Rh2CoNiTiAl3 (Amm2)

This crystal was derived from Rh2CoNiAl4 (P4/mmm; itself made from NiAl by substitution) by replacing 25% of the Al by Ti in an ordered pattern.

We optimised the atoms and lattice with plane-wave PBEsol in VASP, keeping the symmetry. For comparison we relaxed it with the machine-learned potential PET-OMat-S.

Computing times, on virtual CPUs of a shared server
Method | k-points | One run
PBEsol (VASP) | 6×6×12 | 78 s on 2 CPUs
PET-OMat-S | n/a | under 1 s on 1 CPU
One run is the wall time to compute the 8-atom cell from scratch, at fixed geometry with those k-points, plus any analysis of its bands, orbitals and charges, which differs between methods.

The density of states is a broadened average over interpolated bands, and can be 20% or more from the value at the Fermi level itself. The properties listed below are for a state with no moment on Co or Ni.

The crystal is orthorhombic, Amm2 (No. 38), with a = 3.030 Å, b = 8.232 Å, c = 8.201 Å. Its sites are Ti 2b (1/2, 0, 0.244); Al 4e (1/2, 0.249, 0.500), 2b (1/2, 0, 0.752); Co 2a (0, 0, 0.003); Ni 2a (0, 0, 0.501); Rh 4d (0, 0.252, 0.250).

Method | Formation energy (eV/atom) | Volume per atom (Å³) | Bulk modulus (GPa) | Density of states within 0.4 eV of E_F (states/eV per atom)
PBEsol | −0.787 | 12.78 | n/a | 0.61
PET-OMat-S | −0.775 | 13.22 | 170 | n/a

It has no band gap in PBEsol.

At 0 K, PET-OMat-S finds no imaginary vibration in a supercell of 16 atoms.